Relaxed structures: Mo3Se2S4

In a sheet of Mo3Se2S4, every Mo atom was replaced by Nb or Ta. Each began in the structure of Mo3Se2S4, and the atoms and the in-plane lattice relaxed within its symmetry.

A sheet of Nb3Se2S4, relaxed in PBE:
9
Lattice="0 5.8673 0 -5.0812 -2.9336 0 0 0 16.4927" pbc="T T F"
Se 0 1.956 6.504
S -1.694 -0.978 6.745
S -3.387 1.956 6.69
Nb -5.063 0.988 8.246
Nb -1.712 0.988 8.246
Nb -3.387 3.891 8.246
S 0 1.956 9.747
S -3.387 1.956 9.803
Se -1.694 -0.978 9.989

A sheet of Ta3Se2S4, relaxed in PBE:
9
Lattice="0 5.855 0 -5.0706 -2.9275 0 0 0 16.4927" pbc="T T F"
Se 0 1.952 6.504
S -1.69 -0.976 6.743
S -3.38 1.952 6.69
Ta -5.053 0.986 8.246
Ta -1.708 0.986 8.246
Ta -3.38 3.883 8.246
S 0 1.952 9.749
S -3.38 1.952 9.803
Se -1.69 -0.976 9.988

A sheet of Ta3Se2S4, held on the lattice of Mo3Se2S4, relaxed in PBE:
9
Lattice="0 5.5874 0 -4.8388 -2.7937 0 0 0 16.2266" pbc="T T F"
Se 0 1.862 6.315
S -3.226 1.862 6.515
S -1.613 -0.931 6.553
Ta -4.829 0.937 8.113
Ta -1.623 0.937 8.113
Ta -3.226 3.714 8.113
S -3.226 1.862 9.712
S 0 1.862 9.674
Se -1.613 -0.931 9.911
